Relaxed structures: HgSe

Biaxial strain was applied to HgSe in the (111) plane. Positive strain is tensile. The atoms and the rest of the lattice relaxed, so that the only stress is the imposed one.

HgSe (F-43m), relaxed in WC (GPAW):
{"group": "F-43m", "cell": {"a": 6.156}, "sites": [["Hg", "4a", 0, 0, 0], ["Se", "4c", 0.25, 0.25, 0.25]]}

HgSe (F-43m), relaxed in MS1 (VASP):
{"group": "F-43m", "cell": {"a": 6.177}, "sites": [["Hg", "4a", 0, 0, 0], ["Se", "4d", 0.25, 0.25, 0.75]]}

HgSe (F-43m), -1% biaxial strain in the (111) plane, relaxed in r2SCAN (VASP):
{"group": "R3m", "cell": {"a": 4.335, "c": 10.827}, "sites": [["Hg", "3a", 0, 0, 0.0016], ["Se", "3a", 0, 0, 0.2484]]}

HgSe (F-43m), -1% biaxial strain in the (111) plane, relaxed in PBEsol (Quantum ESPRESSO):
{"group": "R3m", "cell": {"a": 4.297, "c": 10.732}, "sites": [["Hg", "3a", 0, 0, 0.0016], ["Se", "3a", 0, 0, 0.2484]]}

HgSe (F-43m), -1% biaxial strain in the (111) plane, relaxed in WC (GPAW):
{"group": "R3m", "cell": {"a": 4.309, "c": 10.763}, "sites": [["Hg", "3a", 0, 0, 0.9984], ["Se", "3a", 0, 0, 0.7516]]}

HgSe (F-43m), -1% biaxial strain in the (111) plane, relaxed in MS1 (VASP):
{"group": "R3m", "cell": {"a": 4.324, "c": 10.79}, "sites": [["Hg", "3a", 0, 0, 0.9984], ["Se", "3a", 0, 0, 0.7516]]}

HgSe (F-43m), -1% biaxial strain in the (111) plane, relaxed in SCAN (VASP):
{"group": "R3m", "cell": {"a": 4.308, "c": 10.753}, "sites": [["Hg", "3a", 0, 0, 0.9984], ["Se", "3a", 0, 0, 0.7516]]}

HgSe (F-43m), -1% biaxial strain in the (111) plane, relaxed in HSE06 (VASP):
{"group": "R3m", "cell": {"a": 4.331, "c": 10.805}, "sites": [["Hg", "3a", 0, 0, 0.9986], ["Se", "3a", 0, 0, 0.7514]]}

HgSe (F-43m), -2% biaxial strain in the (111) plane, relaxed in r2SCAN (VASP):
{"group": "R3m", "cell": {"a": 4.291, "c": 10.929}, "sites": [["Hg", "3a", 0, 0, 0.9967], ["Se", "3a", 0, 0, 0.7533]]}

HgSe (F-43m), -2% biaxial strain in the (111) plane, relaxed in PBEsol (Quantum ESPRESSO):
{"group": "R3m", "cell": {"a": 4.254, "c": 10.833}, "sites": [["Hg", "3a", 0, 0, 0.9967], ["Se", "3a", 0, 0, 0.7533]]}

HgSe (F-43m), -2% biaxial strain in the (111) plane, relaxed in WC (GPAW):
{"group": "R3m", "cell": {"a": 4.266, "c": 10.865}, "sites": [["Hg", "3a", 0, 0, 0.9967], ["Se", "3a", 0, 0, 0.7533]]}

HgSe (F-43m), -2% biaxial strain in the (111) plane, relaxed in MS1 (VASP):
{"group": "R3m", "cell": {"a": 4.281, "c": 10.883}, "sites": [["Hg", "3a", 0, 0, 0.9968], ["Se", "3a", 0, 0, 0.7532]]}

HgSe (F-43m), -2% biaxial strain in the (111) plane, relaxed in SCAN (VASP):
{"group": "R3m", "cell": {"a": 4.265, "c": 10.854}, "sites": [["Hg", "3a", 0, 0, 0.9966], ["Se", "3a", 0, 0, 0.7534]]}

HgSe (F-43m), -2% biaxial strain in the (111) plane, relaxed in HSE06 (VASP):
{"group": "R3m", "cell": {"a": 4.287, "c": 10.897}, "sites": [["Hg", "3a", 0, 0, 0.997], ["Se", "3a", 0, 0, 0.753]]}

HgSe (F-43m), -3% biaxial strain in the (111) plane, relaxed in r2SCAN (VASP):
{"group": "R3m", "cell": {"a": 4.248, "c": 11.033}, "sites": [["Hg", "3a", 0, 0, 0.9949], ["Se", "3a", 0, 0, 0.7551]]}

HgSe (F-43m), -3% biaxial strain in the (111) plane, relaxed in PBEsol (Quantum ESPRESSO):
{"group": "R3m", "cell": {"a": 4.21, "c": 10.936}, "sites": [["Hg", "3a", 0, 0, 0.995], ["Se", "3a", 0, 0, 0.755]]}

HgSe (F-43m), -3% biaxial strain in the (111) plane, relaxed in WC (GPAW):
{"group": "R3m", "cell": {"a": 4.222, "c": 10.969}, "sites": [["Hg", "3a", 0, 0, 0.995], ["Se", "3a", 0, 0, 0.755]]}

HgSe (F-43m), -3% biaxial strain in the (111) plane, relaxed in MS1 (VASP):
{"group": "R3m", "cell": {"a": 4.237, "c": 10.98}, "sites": [["Hg", "3a", 0, 0, 0.995], ["Se", "3a", 0, 0, 0.755]]}

HgSe (F-43m), -3% biaxial strain in the (111) plane, relaxed in SCAN (VASP):
{"group": "R3m", "cell": {"a": 4.221, "c": 10.959}, "sites": [["Hg", "3a", 0, 0, 0.9948], ["Se", "3a", 0, 0, 0.7552]]}

HgSe (F-43m), -3% biaxial strain in the (111) plane, relaxed in HSE06 (VASP):
{"group": "R3m", "cell": {"a": 4.243, "c": 10.992}, "sites": [["Hg", "3a", 0, 0, 0.9955], ["Se", "3a", 0, 0, 0.7545]]}

HgSe (F-43m), -3% biaxial strain in the (111) plane, other dimensions held, relaxed in r2SCAN (VASP):
{"group": "R3m", "cell": {"a": 4.248, "c": 10.726}, "sites": [["Hg", "3a", 0, 0, 0.9971], ["Se", "3a", 0, 0, 0.7529]]}

HgSe (F-43m), -3% biaxial strain in the (111) plane, other dimensions held, relaxed in PBEsol (Quantum ESPRESSO):
{"group": "R3m", "cell": {"a": 4.21, "c": 10.632}, "sites": [["Hg", "3a", 0, 0, 0.9972], ["Se", "3a", 0, 0, 0.7528]]}

HgSe (F-43m), -3% biaxial strain in the (111) plane, other dimensions held, relaxed in WC (GPAW):
{"group": "R3m", "cell": {"a": 4.222, "c": 10.662}, "sites": [["Hg", "3a", 0, 0, 0.9972], ["Se", "3a", 0, 0, 0.7528]]}

HgSe (F-43m), -3% biaxial strain in the (111) plane, other dimensions held, relaxed in MS1 (VASP):
{"group": "R3m", "cell": {"a": 4.237, "c": 10.7}, "sites": [["Hg", "3a", 0, 0, 0.9971], ["Se", "3a", 0, 0, 0.7529]]}

HgSe (F-43m), -3% biaxial strain in the (111) plane, other dimensions held, relaxed in SCAN (VASP):
{"group": "R3m", "cell": {"a": 4.221, "c": 10.659}, "sites": [["Hg", "3a", 0, 0, 0.9971], ["Se", "3a", 0, 0, 0.7529]]}

HgSe (F-43m), -3% biaxial strain in the (111) plane, other dimensions held, relaxed in HSE06 (VASP):
{"group": "R3m", "cell": {"a": 4.243, "c": 10.715}, "sites": [["Hg", "3a", 0, 0, 0.9974], ["Se", "3a", 0, 0, 0.7526]]}

HgSe (F-43m), -3% biaxial strain in the (111) plane, other dimensions held, relaxed in r2SCAN0 (VASP):
{"group": "R3m", "cell": {"a": 4.216, "c": 10.647}, "sites": [["Hg", "3a", 0, 0, 0.0028], ["Se", "3a", 0, 0, 0.2472]]}
